Relaxed structures: CaIn2Ge2

In CaIn2Ge2, one Ca atom in 6 was replaced by Na or La. All runs used one cell of 30 atoms, in which the atoms and the lattice relaxed.

CaIn2Ge2 (P-3m1), relaxed in PBEsol:
{"group": "P-3m1", "cell": {"a": 4.425, "c": 7.195}, "sites": [["Ca", "1a", 0, 0, 0], ["Ge", "2d", "1/3", "2/3", 0.7665], ["In", "2d", "1/3", "2/3", 0.3589]]}

CaIn2Ge2 (P-3m1), relaxed in r2SCAN+SOC:
{"group": "P-3m1", "cell": {"a": 4.441, "c": 7.33}, "sites": [["Ca", "1a", 0, 0, 0], ["Ge", "2d", "1/3", "2/3", 0.2393], ["In", "2d", "1/3", "2/3", 0.6402]]}

CaIn2Ge2 (P-3m1), relaxed in HSE06:
{"group": "P-3m1", "cell": {"a": 4.451, "c": 7.35}, "sites": [["Ca", "1a", 0, 0, 0], ["Ge", "2d", "1/3", "2/3", 0.76], ["In", "2d", "1/3", "2/3", 0.3595]]}

Na substituting for Ca in CaIn2Ge2 (P-3m1), 1 in 6, relaxed in r2SCAN:
{"group": "P-31m", "cell": {"a": 7.676, "c": 14.772}, "sites": [["Ca", "1b", 0, 0, 0.5], ["Ca", "2c", "1/3", "2/3", 0], ["Ca", "2d", "1/3", "2/3", 0.5], ["Ge", "6k", 0, 0.3322, 0.3811], ["Ge", "6k", 0, 0.334, 0.879], ["In", "6k", 0, 0.3324, 0.1794], ["In", "6k", 0, 0.3349, 0.6811], ["Na", "1a", 0, 0, 0]]}

Na substituting for Ca in CaIn2Ge2 (P-3m1), 1 in 6, relaxed in PBEsol:
{"group": "P-31m", "cell": {"a": 7.641, "c": 14.52}, "sites": [["Ca", "1b", 0, 0, 0.5], ["Ca", "2c", "1/3", "2/3", 0], ["Ca", "2d", "1/3", "2/3", 0.5], ["Ge", "6k", 0, 0.3323, 0.384], ["Ge", "6k", 0, 0.3334, 0.8819], ["In", "6k", 0, 0.333, 0.1794], ["In", "6k", 0, 0.3346, 0.6807], ["Na", "1a", 0, 0, 0]]}

Na substituting for Ca in CaIn2Ge2 (P-3m1), 1 in 6, relaxed in r2SCAN+SOC:
{"group": "P-31m", "cell": {"a": 7.673, "c": 14.768}, "sites": [["Ca", "1b", 0, 0, 0.5], ["Ca", "2c", "1/3", "2/3", 0], ["Ca", "2d", "1/3", "2/3", 0.5], ["Ge", "6k", 0, 0.3322, 0.381], ["Ge", "6k", 0, 0.334, 0.8789], ["In", "6k", 0, 0.3324, 0.1794], ["In", "6k", 0, 0.3349, 0.6811], ["Na", "1a", 0, 0, 0]]}

Na substituting for Ca in CaIn2Ge2 (P-3m1), 1 in 6, relaxed in HSE06:
{"group": "P-31m", "cell": {"a": 7.688, "c": 14.813}, "sites": [["Ca", "1b", 0, 0, 0.5], ["Ca", "2c", "1/3", "2/3", 0], ["Ca", "2d", "1/3", "2/3", 0.5], ["Ge", "6k", 0, 0.3321, 0.3808], ["Ge", "6k", 0, 0.3337, 0.8787], ["In", "6k", 0, 0.3326, 0.1792], ["In", "6k", 0, 0.3349, 0.681], ["Na", "1a", 0, 0, 0]]}

La substituting for Ca in CaIn2Ge2 (P-3m1), 1 in 6, relaxed in r2SCAN:
{"group": "P-31m", "cell": {"a": 7.747, "c": 14.574}, "sites": [["Ca", "1b", 0, 0, 0.5], ["Ca", "2c", "1/3", "2/3", 0], ["Ca", "2d", "1/3", "2/3", 0.5], ["Ge", "6k", 0, 0.3329, 0.3799], ["Ge", "6k", 0, 0.335, 0.8797], ["In", "6k", 0, 0.3328, 0.1811], ["In", "6k", 0, 0.3337, 0.6781], ["La", "1a", 0, 0, 0]]}

La substituting for Ca in CaIn2Ge2 (P-3m1), 1 in 6, relaxed in PBEsol:
{"group": "P-31m", "cell": {"a": 7.729, "c": 14.246}, "sites": [["Ca", "1b", 0, 0, 0.5], ["Ca", "2c", "1/3", "2/3", 0], ["Ca", "2d", "1/3", "2/3", 0.5], ["Ge", "6k", 0, 0.3327, 0.3829], ["Ge", "6k", 0, 0.3354, 0.8827], ["In", "6k", 0, 0.3324, 0.1799], ["In", "6k", 0, 0.334, 0.6773], ["La", "1a", 0, 0, 0]]}

La substituting for Ca in CaIn2Ge2 (P-3m1), 1 in 6, relaxed in r2SCAN+SOC:
{"group": "P-31m", "cell": {"a": 7.745, "c": 14.57}, "sites": [["Ca", "1b", 0, 0, 0.5], ["Ca", "2c", "1/3", "2/3", 0], ["Ca", "2d", "1/3", "2/3", 0.5], ["Ge", "6k", 0, 0.3329, 0.3799], ["Ge", "6k", 0, 0.3351, 0.8797], ["In", "6k", 0, 0.3328, 0.1811], ["In", "6k", 0, 0.3337, 0.6781], ["La", "1a", 0, 0, 0]]}

La substituting for Ca in CaIn2Ge2 (P-3m1), 1 in 6, relaxed in HSE06:
{"group": "P-31m", "cell": {"a": 7.756, "c": 14.597}, "sites": [["Ca", "1b", 0, 0, 0.5], ["Ca", "2c", "1/3", "2/3", 0], ["Ca", "2d", "1/3", "2/3", 0.5], ["Ge", "6k", 0, 0.3329, 0.3794], ["Ge", "6k", 0, 0.335, 0.8799], ["In", "6k", 0, 0.3327, 0.1805], ["In", "6k", 0, 0.3337, 0.6783], ["La", "1a", 0, 0, 0]]}
